Relaxed structures: ZnO

The amount of In in ZnO was varied, by putting it in place of one Zn atom (site 4 of 5) in cells of 30 and 10 atoms. In each cell the atoms and the lattice relaxed.

In substituting for Zn (site 4 of 5) in ZnO (R3m), 6.67% In, relaxed in PBEsol:
30
Lattice="-0.0003 5.6314 -0.0005 4.8765 2.8154 -0.0009 -1.6236 -0.9374 -13.2145" pbc="T T T"
Zn 0.003 1.859 -13.117
Zn 3.236 1.889 -13.117
Zn 1.645 4.704 -13.122
O 1.616 2.826 -12.532
O 0.004 5.618 -12.532
O 3.265 5.639 -12.532
Zn 1.624 2.822 -10.54
Zn 0.005 5.627 -10.54
Zn 3.252 5.632 -10.541
O 0.002 1.876 -9.932
O 3.25 1.879 -9.933
O 1.629 4.695 -9.914
Zn 0 1.877 -7.957
Zn 3.251 1.878 -7.958
Zn 1.626 4.693 -7.932
O 1.626 0.946 -7.306
O -0.006 3.751 -7.307
O 3.257 3.751 -7.306
Zn 1.626 0.98 -5.352
Zn -0.036 3.734 -5.353
Zn 3.287 3.734 -5.353
O 1.625 4.693 -4.744
O 0 1.878 -4.64
O 3.252 1.877 -4.64
Zn 0 1.877 -2.67
Zn 3.251 1.878 -2.67
In 1.625 4.692 -2.648
O -0.075 0.044 -1.926
O 1.626 2.728 -1.926
O 3.327 5.675 -1.929

In substituting for Zn (site 4 of 5) in ZnO (R3m), 20% In, relaxed in PBEsol:
10
Lattice="3.2799 0 0 -1.64 -2.8405 0 0 1.8937 -13.5778" pbc="T T T"
Zn 1.64 -0.947 -13.324
O 0 0 -12.767
Zn 0 0 -10.771
O 1.64 -0.947 -10.189
Zn 1.64 -0.947 -8.204
O 1.64 0.947 -7.595
Zn 0 -1.894 -5.634
O 1.64 -0.947 -5.007
In 1.64 -0.947 -2.81
O 0 0 -1.773
